Relaxed structures: InAlO3

Hydrostatic pressure was applied to InAlO3. The atoms and the lattice relaxed at each pressure.

InAlO3 (P63/mmc), at 3 GPa, relaxed in PBE (VASP):
{"group": "P6_3/mmc", "cell": {"a": 3.269, "c": 11.967}, "sites": [["Al", "2c", "1/3", "2/3", 0.25], ["In", "2a", 0, 0, 0], ["O", "2b", 0, 0, 0.25], ["O", "4f", "1/3", "2/3", 0.0922]]}

InAlO3 (P63/mmc), at 6 GPa, relaxed in PBE (VASP):
{"group": "P6_3/mmc", "cell": {"a": 3.252, "c": 11.91}, "sites": [["Al", "2c", "1/3", "2/3", 0.25], ["In", "2a", 0, 0, 0], ["O", "2b", 0, 0, 0.25], ["O", "4f", "1/3", "2/3", 0.0923]]}

InAlO3 (P63/mmc), at 9 GPa, relaxed in PBE (VASP):
{"group": "P6_3/mmc", "cell": {"a": 3.237, "c": 11.857}, "sites": [["Al", "2c", "1/3", "2/3", 0.25], ["In", "2a", 0, 0, 0], ["O", "2b", 0, 0, 0.25], ["O", "4f", "1/3", "2/3", 0.0924]]}
